Relaxed structures: TaNbCN

Biaxial strain was applied to TaNbCN in the (0001) plane. Positive strain is tensile. The atoms and the rest of the lattice relaxed, so that the only stress is the imposed one.

TaNbCN (P3m1), -2.4% biaxial strain in the (0001) plane, relaxed in PBEsol (VASP):
{"group": "P3m1", "cell": {"a": 2.937, "c": 5.52}, "sites": [["C", "1a", 0, 0, 0.4997], ["N", "1a", 0, 0, 0.0007], ["Nb", "1b", "1/3", "2/3", 0.7445], ["Ta", "1c", "2/3", "1/3", 0.255]]}

TaNbCN (P3m1), -1.2% biaxial strain in the (0001) plane, relaxed in PBEsol (VASP):
{"group": "P3m1", "cell": {"a": 2.973, "c": 5.484}, "sites": [["C", "1a", 0, 0, 0.4995], ["N", "1a", 0, 0, 0.0008], ["Nb", "1b", "1/3", "2/3", 0.7446], ["Ta", "1c", "2/3", "1/3", 0.255]]}

TaNbCN (P3m1), +1.2% biaxial strain in the (0001) plane, relaxed in PBEsol (VASP):
{"group": "P3m1", "cell": {"a": 3.046, "c": 5.407}, "sites": [["C", "1a", 0, 0, 0.4992], ["N", "1a", 0, 0, 0.0011], ["Nb", "1b", "1/3", "2/3", 0.7449], ["Ta", "1c", "2/3", "1/3", 0.2548]]}

TaNbCN (P3m1), +2.4% biaxial strain in the (0001) plane, relaxed in PBEsol (VASP):
{"group": "P3m1", "cell": {"a": 3.082, "c": 5.369}, "sites": [["C", "1a", 0, 0, 0.499], ["N", "1a", 0, 0, 0.0011], ["Nb", "1b", "1/3", "2/3", 0.7451], ["Ta", "1c", "2/3", "1/3", 0.2548]]}

TaNbCN (P3m1), +2.4% biaxial strain in the (0001) plane, other dimensions held, relaxed in PBEsol (VASP):
{"group": "P3m1", "cell": {"a": 3.082, "c": 5.447}, "sites": [["C", "1a", 0, 0, 0.4989], ["N", "1a", 0, 0, 0.0014], ["Nb", "1b", "1/3", "2/3", 0.7445], ["Ta", "1c", "2/3", "1/3", 0.2553]]}
